Relaxed structures: Fe2CoAl

Films of Fe2CoAl with (110) faces were cut to different thicknesses. Each has the bulk's composition, and bare surfaces. The in-plane lattice was held at the bulk's, and all atoms relaxed.

The (110) surface of Fe2CoAl (F-43m), 4.0 Å film, spin-polarized, relaxed in PBEsol:
8
Lattice="5.6262 0 0 0 3.9783 0 0 0 14.9894" pbc="T T F"
Al 1.348 0 6.281
Fe 2.88 1.989 6.516
Fe 4.265 0 6.61
Co 5.572 1.989 6.657
Co 2.759 0 8.332
Fe 1.452 1.989 8.38
Fe 0.067 0 8.473
Al 4.161 1.989 8.709

The (110) surface of Fe2CoAl (F-43m), 4.0 Å film, spin-polarized, relaxed in r2SCAN:
8
Lattice="5.7127 0 0 0 4.0395 0 0 0 14.9894" pbc="T T F"
Fe 2.894 2.02 6.321
Al 1.382 0 6.397
Co 5.657 2.02 6.519
Fe 4.349 0 6.726
Fe 1.493 2.02 8.263
Co 2.8 0 8.47
Al 4.239 2.02 8.592
Fe 0.038 0 8.668

The (110) surface of Fe2CoAl (F-43m), 6.0 Å film, spin-polarized, relaxed in PBEsol:
12
Lattice="5.6262 0 0 0 3.9783 0 0 0 16.9788" pbc="T T F"
Al 1.374 0 6.351
Fe 2.82 1.989 6.462
Fe 4.226 0 6.577
Co 0.002 1.989 6.594
Fe 0.043 0 8.489
Co 2.784 0 8.489
Fe 1.445 1.989 8.489
Al 4.201 1.989 8.489
Fe 4.226 0 10.401
Co 0.002 1.989 10.385
Fe 2.82 1.989 10.517
Al 1.374 0 10.628

The (110) surface of Fe2CoAl (F-43m), 6.0 Å film, spin-polarized, relaxed in r2SCAN:
12
Lattice="5.7127 0 0 0 4.0395 0 0 0 16.9788" pbc="T T F"
Fe 2.843 2.02 6.333
Al 1.398 0 6.391
Co 5.709 2.02 6.546
Fe 4.315 0 6.599
Fe 0.037 0 8.489
Co 2.84 0 8.489
Fe 1.472 2.02 8.489
Al 4.254 2.02 8.489
Fe 4.315 0 10.38
Co 5.709 2.02 10.433
Al 1.398 0 10.588
Fe 2.843 2.02 10.646

The (110) surface of Fe2CoAl (F-43m), 8.0 Å film, spin-polarized, relaxed in PBEsol:
16
Lattice="5.6262 0 0 0 3.9783 0 0 0 18.9682" pbc="T T F"
Al 1.384 0 6.333
Fe 4.233 0 6.53
Fe 2.836 1.989 6.502
Co 5.611 1.989 6.608
Fe 0.007 0 8.427
Co 2.805 0 8.438
Fe 1.42 1.989 8.494
Al 4.208 1.989 8.552
Al 1.395 0 10.416
Fe 4.233 0 10.474
Fe 2.82 1.989 10.541
Co 5.618 1.989 10.53
Co 2.798 0 12.36
Fe 1.42 1.989 12.439
Fe 0.023 0 12.466
Al 4.197 1.989 12.635

The (110) surface of Fe2CoAl (F-43m), 8.0 Å film, spin-polarized, relaxed in r2SCAN:
16
Lattice="5.7127 0 0 0 4.0395 0 0 0 18.9682" pbc="T T F"
Fe 2.858 2.02 6.288
Al 1.408 0 6.375
Co 5.697 2.02 6.518
Fe 4.316 0 6.59
Fe 1.454 2.02 8.428
Fe 0.006 0 8.469
Co 2.849 0 8.479
Al 4.262 2.02 8.486
Al 1.406 0 10.482
Fe 4.311 0 10.541
Fe 2.863 2.02 10.5
Co 5.706 2.02 10.489
Fe 1.46 2.02 12.379
Co 2.84 0 12.45
Al 4.264 2.02 12.593
Fe 0.002 0 12.68

The (110) surface of Fe2CoAl (F-43m), 9.9 Å film, spin-polarized, relaxed in PBEsol:
20
Lattice="5.6262 0 0 0 3.9783 0 0 0 20.9576" pbc="T T F"
Al 1.381 0 6.368
Fe 2.838 1.989 6.475
Fe 4.234 0 6.559
Co 5.608 1.989 6.589
Fe 0.015 0 8.464
Co 2.8 0 8.457
Fe 1.421 1.989 8.47
Al 4.212 1.989 8.533
Al 1.406 0 10.479
Fe 4.213 0 10.479
Co 0.016 1.989 10.479
Fe 2.796 1.989 10.479
Al 4.212 1.989 12.424
Fe 0.015 0 12.494
Co 2.8 0 12.501
Fe 1.421 1.989 12.488
Fe 4.234 0 14.399
Co 5.608 1.989 14.369
Fe 2.838 1.989 14.482
Al 1.381 0 14.59

The (110) surface of Fe2CoAl (F-43m), 9.9 Å film, spin-polarized, relaxed in r2SCAN:
20
Lattice="5.7127 0 0 0 4.0395 0 0 0 20.9576" pbc="T T F"
Al 1.39 0 6.326
Fe 2.851 2.02 6.311
Fe 4.34 0 6.541
Co 5.709 2.02 6.536
Fe 0.018 0 8.446
Co 2.845 0 8.424
Fe 1.455 2.02 8.455
Al 4.262 2.02 8.486
Al 1.429 0 10.479
Fe 4.255 0 10.479
Co 0.005 2.02 10.479
Fe 2.841 2.02 10.479
Fe 0.018 0 12.512
Co 2.845 0 12.533
Fe 1.455 2.02 12.503
Al 4.262 2.02 12.471
Fe 4.34 0 14.417
Co 5.709 2.02 14.422
Al 1.39 0 14.631
Fe 2.851 2.02 14.647
